Relaxed structures: Ga4NP3

In Ga4NP3, one P atom in 12 (site 1 of 2) was replaced by Si, S or Ge. All runs used one cell of 32 atoms, in which the atoms and the lattice relaxed.

Ga4NP3 (Pmm2), relaxed in r2SCAN:
{"group": "Pmm2", "cell": {"a": 3.692, "b": 7.431, "c": 5.167}, "sites": [["Ga", "1c", 0.5, 0, 0.4793], ["Ga", "1d", 0.5, 0.5, 0.5562], ["Ga", "2g", 0, 0.2819, 0.9781], ["N", "1b", 0, 0.5, 0.7553], ["P", "1a", 0, 0, 0.7503], ["P", "2h", 0.5, 0.267, 0.2513]]}

Ga4NP3 (Pmm2), relaxed in PBEsol:
{"group": "Pmm2", "cell": {"a": 3.681, "b": 7.417, "c": 5.158}, "sites": [["Ga", "1c", 0.5, 0, 0.4784], ["Ga", "1d", 0.5, 0.5, 0.5579], ["Ga", "2g", 0, 0.2822, 0.9776], ["N", "1b", 0, 0.5, 0.7544], ["P", "1a", 0, 0, 0.7511], ["P", "2h", 0.5, 0.2676, 0.2515]]}

Ga4NP3 (Pmm2), relaxed in HSE06:
{"group": "Pmm2", "cell": {"a": 3.694, "b": 7.441, "c": 5.179}, "sites": [["Ga", "1c", 0.5, 0, 0.4791], ["Ga", "1d", 0.5, 0.5, 0.557], ["Ga", "2g", 0, 0.2825, 0.9776], ["N", "1b", 0, 0.5, 0.7552], ["P", "1a", 0, 0, 0.7506], ["P", "2h", 0.5, 0.2674, 0.2513]]}

Si substituting for P (site 1 of 2) in Ga4NP3 (Pmm2), 1 in 12, relaxed in r2SCAN:
32
Lattice="-7.3199 0.0047 -5.2188 7.3199 0.0047 -5.2188 0 -7.4525 -5.2121" pbc="T T T"
Ga 1.83 -7.433 -12.91
P -1.825 -5.459 -11.756
P 1.83 -5.437 -11.758
Ga -3.65 -5.355 -10.323
Ga 0.001 -5.341 -10.322
Ga 3.659 -5.341 -10.322
Ga 0.02 -2.113 -10.274
P 0.001 -7.437 -9.152
P 3.659 -7.437 -9.152
N -3.628 -3.736 -9.185
N -0.015 -3.741 -9.134
N 3.675 -3.741 -9.134
P -0.006 0.004 -9.133
Ga -5.49 -3.694 -8.14
Ga -1.836 -3.735 -8.119
Ga 1.83 -3.716 -8.113
Ga 5.496 -3.735 -8.119
Ga 1.83 -7.416 -7.699
Ga -1.846 0.004 -7.706
Si -5.49 -1.963 -6.561
P -1.835 -5.464 -6.537
P 1.83 -5.429 -6.529
P -1.848 -1.987 -6.539
P 1.83 -1.977 -6.535
P 5.508 -1.987 -6.539
Ga -0.01 -5.36 -5.105
Ga -3.679 -2.117 -5.055
Ga -0.009 -2.103 -5.089
Ga 3.669 -2.103 -5.089
N -0.032 -3.741 -3.966
P -3.654 -0.001 -3.915
Ga -1.814 0 -2.487

Si substituting for P (site 1 of 2) in Ga4NP3 (Pmm2), 1 in 12, relaxed in PBEsol:
32
Lattice="-7.2923 0.005 -5.2114 7.2923 0.005 -5.2114 0 -7.4375 -5.2043" pbc="T T T"
Ga 1.823 -7.413 -12.888
P -1.817 -5.445 -11.74
P 1.823 -5.416 -11.745
Ga -3.635 -5.345 -10.306
Ga 0.001 -5.328 -10.305
Ga 3.645 -5.328 -10.305
Ga 0.02 -2.111 -10.256
N -3.616 -3.73 -9.167
P 0.001 -7.423 -9.143
P 3.645 -7.423 -9.143
N -0.015 -3.734 -9.115
N 3.661 -3.734 -9.115
P -0.007 0.003 -9.125
Ga -5.469 -3.684 -8.141
Ga -1.83 -3.728 -8.112
Ga 1.823 -3.705 -8.108
Ga 5.476 -3.728 -8.112
Ga 1.823 -7.396 -7.684
Ga -1.84 0.003 -7.689
Si -5.469 -1.961 -6.554
P -1.829 -5.45 -6.529
P 1.823 -5.411 -6.52
P -1.843 -1.988 -6.529
P 1.823 -1.973 -6.528
P 5.489 -1.988 -6.529
Ga -0.011 -5.35 -5.094
Ga -0.009 -2.1 -5.08
Ga 3.655 -2.1 -5.08
Ga -3.667 -2.116 -5.044
N -0.03 -3.735 -3.956
P -3.639 -0.002 -3.914
Ga -1.806 -0.002 -2.478

S substituting for P (site 1 of 2) in Ga4NP3 (Pmm2), 1 in 12, relaxed in r2SCAN:
32
Lattice="-7.4273 -0.0035 -5.1675 7.4273 -0.0035 -5.1675 0 -7.4214 -5.1725" pbc="T T T"
P 0.01 -7.418 -14.202
Ga 1.857 -7.42 -12.793
P -1.853 -5.434 -11.633
P 1.857 -5.416 -11.623
Ga -3.707 -5.332 -10.23
Ga 0 -5.323 -10.22
Ga 3.713 -5.323 -10.22
Ga -0.054 -2.085 -10.162
N -3.725 -3.713 -9.068
N 0.027 -3.708 -9.072
N 3.687 -3.708 -9.072
P -3.724 -7.414 -9.034
Ga -5.57 -3.783 -8.141
Ga -1.869 -3.723 -8.081
Ga 1.857 -3.716 -8.072
Ga 5.583 -3.723 -8.081
Ga 1.857 -7.385 -7.698
Ga -1.855 -0.005 -7.631
P -1.861 -5.43 -6.465
P 1.857 -5.442 -6.46
S -5.57 -1.993 -6.46
P -1.871 -2.004 -6.473
P 1.857 -1.998 -6.463
P 5.585 -2.004 -6.473
Ga -0.006 -5.329 -5.062
Ga -0.005 -2.102 -5.06
Ga 3.719 -2.102 -5.06
Ga -3.66 -2.081 -4.995
N 0.011 -3.71 -3.9
P -0.013 -0.015 -3.876
P 3.727 -0.015 -3.876
Ga -1.858 -0.001 -2.464

S substituting for P (site 1 of 2) in Ga4NP3 (Pmm2), 1 in 12, relaxed in PBEsol:
32
Lattice="-7.405 -0.0036 -5.156 7.405 -0.0036 -5.156 0 -7.4061 -5.1612" pbc="T T T"
P 0.011 -7.401 -14.173
Ga 1.851 -7.405 -12.76
P -1.848 -5.418 -11.608
P 1.851 -5.402 -11.595
Ga -3.697 -5.319 -10.205
Ga -0.001 -5.312 -10.194
Ga 3.704 -5.312 -10.194
Ga -0.051 -2.08 -10.141
P -3.714 -7.397 -9.017
N -3.713 -3.705 -9.043
N 0.025 -3.7 -9.047
N 3.678 -3.7 -9.047
Ga -5.554 -3.774 -8.124
Ga -1.861 -3.716 -8.073
Ga 1.851 -3.711 -8.06
Ga 5.563 -3.716 -8.073
Ga 1.851 -7.373 -7.678
Ga -1.849 -0.005 -7.61
P -1.855 -5.414 -6.452
P -1.866 -2.006 -6.462
P 5.568 -2.006 -6.462
P 1.851 -5.427 -6.446
S -5.554 -1.995 -6.447
P 1.851 -2 -6.449
Ga -0.006 -5.315 -5.049
Ga -3.652 -2.076 -4.985
Ga -0.006 -2.099 -5.047
Ga 3.709 -2.099 -5.047
N 0.01 -3.701 -3.887
P -0.016 -0.015 -3.872
P 3.718 -0.015 -3.872
Ga -1.853 -0.002 -2.454

S substituting for P (site 1 of 2) in Ga4NP3 (Pmm2), 1 in 12, relaxed in HSE06:
32
Lattice="-7.4344 -0.0035 -5.1769 7.4344 -0.0035 -5.1769 0 -7.4357 -5.1819" pbc="T T T"
P 0.011 -7.432 -14.23
Ga 1.859 -7.435 -12.814
P -1.854 -5.441 -11.654
P 1.859 -5.424 -11.644
Ga -3.711 -5.338 -10.246
Ga 0 -5.329 -10.235
Ga 3.717 -5.329 -10.235
Ga -0.052 -2.092 -10.18
P -3.728 -7.429 -9.053
N -3.73 -3.721 -9.083
N 0.027 -3.714 -9.089
N 3.691 -3.714 -9.089
Ga -5.576 -3.79 -8.158
Ga -1.871 -3.73 -8.1
Ga 1.859 -3.724 -8.091
Ga 5.588 -3.73 -8.1
Ga 1.859 -7.401 -7.709
Ga -1.857 -0.005 -7.644
P 1.859 -5.45 -6.472
P -1.863 -5.438 -6.477
S -5.576 -1.999 -6.473
P -1.873 -2.011 -6.485
P 1.859 -2.005 -6.475
P 5.591 -2.011 -6.485
Ga -0.006 -5.334 -5.069
Ga -0.005 -2.111 -5.067
Ga 3.722 -2.111 -5.067
Ga -3.665 -2.089 -5.003
N 0.013 -3.717 -3.906
P -0.013 -0.015 -3.885
P 3.731 -0.015 -3.885
Ga -1.861 -0.001 -2.467

Ge substituting for P (site 1 of 2) in Ga4NP3 (Pmm2), 1 in 12, relaxed in r2SCAN:
32
Lattice="-7.3277 0.0044 -5.223 7.3277 0.0044 -5.223 0 -7.461 -5.2168" pbc="T T T"
Ga 1.832 -7.444 -12.918
P -1.827 -5.467 -11.766
P 1.832 -5.448 -11.767
Ga -3.651 -5.364 -10.336
Ga -0.001 -5.345 -10.334
Ga 3.665 -5.345 -10.334
Ga 0.002 -2.112 -10.262
P -0.005 -7.444 -9.165
P 3.669 -7.444 -9.165
N -3.63 -3.745 -9.196
N -0.017 -3.748 -9.138
N 3.681 -3.748 -9.138
P -0.007 0.006 -9.133
Ga -5.496 -3.719 -8.16
Ga -1.841 -3.744 -8.124
Ga 1.832 -3.718 -8.117
Ga 5.505 -3.744 -8.124
Ga 1.832 -7.399 -7.731
Ga -1.851 0.004 -7.711
Ge -5.496 -1.959 -6.573
P -1.837 -5.471 -6.543
P 1.832 -5.431 -6.533
P -1.853 -1.991 -6.544
P 1.832 -1.98 -6.539
P 5.517 -1.991 -6.544
Ga -0.013 -5.368 -5.113
Ga -0.009 -2.108 -5.095
Ga 3.673 -2.108 -5.095
Ga -3.666 -2.116 -5.039
N -0.034 -3.749 -3.973
P -3.657 0.001 -3.91
Ga -1.813 0 -2.488

Ge substituting for P (site 1 of 2) in Ga4NP3 (Pmm2), 1 in 12, relaxed in PBEsol:
32
Lattice="-7.3009 0.0047 -5.2161 7.3009 0.0047 -5.2161 0 -7.4467 -5.2094" pbc="T T T"
Ga 1.825 -7.424 -12.896
P -1.819 -5.454 -11.751
P 1.825 -5.426 -11.754
Ga -3.637 -5.355 -10.319
Ga -0.001 -5.333 -10.317
Ga 3.651 -5.333 -10.317
Ga 0.003 -2.11 -10.243
P -0.006 -7.43 -9.159
P 3.656 -7.43 -9.159
N -3.618 -3.739 -9.18
N -0.018 -3.742 -9.12
N 3.668 -3.742 -9.12
P -0.008 0.005 -9.125
Ga -5.476 -3.709 -8.163
Ga -1.835 -3.738 -8.118
Ga 1.825 -3.708 -8.113
Ga 5.486 -3.738 -8.118
Ga 1.825 -7.378 -7.718
Ga -1.845 0.003 -7.695
Ge -5.476 -1.957 -6.567
P -1.831 -5.458 -6.535
P 1.825 -5.413 -6.524
P -1.848 -1.992 -6.535
P 1.825 -1.976 -6.533
P 5.499 -1.992 -6.535
Ga -0.014 -5.359 -5.103
Ga -0.009 -2.106 -5.086
Ga 3.66 -2.106 -5.086
Ga -3.654 -2.115 -5.027
N -0.032 -3.744 -3.964
P -3.642 0.001 -3.909
Ga -1.806 -0.002 -2.479

Ge substituting for P (site 1 of 2) in Ga4NP3 (Pmm2), 1 in 12, relaxed in HSE06:
32
Lattice="-7.2918 0.0051 -5.254 7.2918 0.0051 -5.254 0 -7.4863 -5.2466" pbc="T T T"
Ga 1.823 -7.465 -12.98
P -1.817 -5.482 -11.839
P 1.823 -5.464 -11.844
Ga -3.632 -5.379 -10.396
Ga 0 -5.357 -10.394
Ga 3.646 -5.357 -10.394
Ga 0.017 -2.12 -10.288
N -3.608 -3.762 -9.256
P -0.007 -7.464 -9.23
P 3.653 -7.464 -9.23
N -0.014 -3.762 -9.188
N 3.66 -3.762 -9.188
P -0.005 0.009 -9.182
Ga -1.835 -3.763 -8.176
Ga 5.481 -3.763 -8.176
Ga -5.469 -3.743 -8.213
Ga 1.823 -3.735 -8.157
Ga 1.823 -7.404 -7.781
Ga -1.847 0.007 -7.756
Ge -5.469 -1.953 -6.653
P -1.828 -5.487 -6.585
P 1.823 -5.443 -6.571
P -1.868 -2.002 -6.589
P 1.823 -1.986 -6.582
P 5.514 -2.002 -6.589
Ga -0.014 -5.385 -5.142
Ga -0.018 -2.121 -5.116
Ga 3.664 -2.121 -5.116
Ga -3.662 -2.125 -5.034
N -0.038 -3.768 -4.002
P -3.641 0.004 -3.928
Ga -1.799 0.002 -2.502
